Computed properties of Ag2InAlSe4 (Aem2)

Ag2InAlSe4 was modelled from Ag2InAlSe4 (I-4) by rearranging the Ag and In atoms into a pattern of space group Aem2.

VASP relaxed the cell in PBEsol, with PBE PAW potentials (Al, Se, Ag, In_d), a 450 eV cutoff, Gaussian smearing of 0.02 eV. That geometry also served for the hybrid PBE0 (VASP). A copy was also relaxed with the machine-learned potential MACE-MPA-0.

Computing times, on virtual CPUs of a shared server
Method | k-points | One run
PBEsol (VASP) | 4×4×3 | 5.9 min on 1 CPU
PBE0 (VASP) | 2×2×2 | 5.9 min on 6 CPUs
MACE-MPA-0 | n/a | under 1 s on 1 CPU
One run is the wall time to compute the 16-atom cell from scratch, at fixed geometry with those k-points, plus any analysis of its bands, orbitals and charges, which differs between methods.

The crystal is orthorhombic, Aem2 (No. 39), with a = 8.440 Å, b = 8.457 Å, c = 11.569 Å. Its sites are Al 4c (0.246, 1/4, 0.7492); Se 8d (0.245, 0.015, 0.8681), 4c (0.021, 1/4, 0.6327), 4c (0.507, 1/4, 0.1315); Ag 4c (0.236, 1/4, 0.2519), 4a (0, 0, 0.0082); In 4b (1/2, 0, 0.4904). Al has 4 Se at 2.33 to 2.48 Å; In has 4 Se at 2.58 to 2.67 Å; Ag has 4 Se at 2.56 to 2.68 Å.

At 0 K, MACE-MPA-0 finds no imaginary vibration at the zone centre. In PBEsol another ordering, of space group C2, lies 33 meV/atom lower.

Method | Band gap (eV) | Formation energy (eV/atom) | Volume per atom (Å³) | Bulk modulus (GPa)
PBEsol | 0.00 | −0.437 | 25.80 | n/a
PBE0 | 1.34 | n/a | n/a | n/a
MACE-MPA-0 | n/a | −0.500 | 27.38 | 43

It has no band gap in PBEsol.